Computed properties of GdCu2P2 (I4/mmm)

GdCu2P2 was derived from GdNi2P2 (I4/mmm) by replacing Ni by Cu.

Method
PBEsol: plane-wave DFT (VASP), gave the structure
HSE06: hybrid DFT (VASP), at the PBEsol geometry
SevenNet-l3i5: machine-learned potential, relaxed for itself

Computing times, on virtual CPUs of a shared Intel Xeon server
Method | k-points | One run
PBEsol (VASP) | 10×10×10 | 2.3 min on 6 CPUs
r2SCAN (VASP) | 10×10×10 | 23 min on 4 CPUs
MVS (VASP) | 10×10×10 | 30 min on 4 CPUs
HSE06 (VASP) | 8×8×8 | 32 min on 16 CPUs
SevenNet-l3i5 | n/a | under 1 s on 1 CPU
One run is the wall time to compute the 5-atom cell from scratch, at fixed geometry with those k-points, plus any analysis of its bands, orbitals and charges, which differs between methods. HSE06 (VASP) takes its exact exchange from every second k-point along each axis.

The formation energy's elemental references include orthorhombic P. PBEsol: Without U the 4f levels lie too near the Fermi level. HSE06: An open 4f shell can settle in one of several states. HSE06 tends to make a metal's bands too wide and its moments too large, so a GGA is often nearer to measurement. The density of states is a broadened average over interpolated bands, and can be 20% or more from the value at the Fermi level itself. Bulk GdCu2P2 was computed with parallel spins. At its relaxed geometry under PBEsol, one antiparallel start ends within 15 meV per magnetic atom, so the true order is left open.

Structure
The crystal is tetragonal (I4/mmm). Its primitive cell in JSON:
{"lattice_angstrom": [[0.0, 0.0, 3.7759], [-3.7759, 0.0, 0.0], [1.888, -5.337, 1.888]], "species": ["P", "P", "Cu", "Cu", "Gd"], "fractional": [[0.3804, 0.6196, 0.2392], [0.6196, 0.3804, 0.7608], [0.75, 0.75, 0.5], [0.25, 0.25, 0.5], [0.0, 0.0, 0.0]]}

Stability
At 0 K, SevenNet-l3i5 finds no imaginary vibration in a supercell of 40 atoms.

Properties
Property | PBEsol | HSE06 | SevenNet-l3i5
Formation energy (eV/atom) | −0.756 | n/a | −0.690
Spin moment per atom (μB) | 1.38 | 1.40 | n/a
Volume per atom (Å³) | 15.22 | n/a | 16.22
Bulk modulus (GPa) | n/a | n/a | 108
Density of states at E_F (states/eV per atom) | 0.34 | 0.24 | n/a

It has no band gap in PBEsol. It has none in HSE06 either.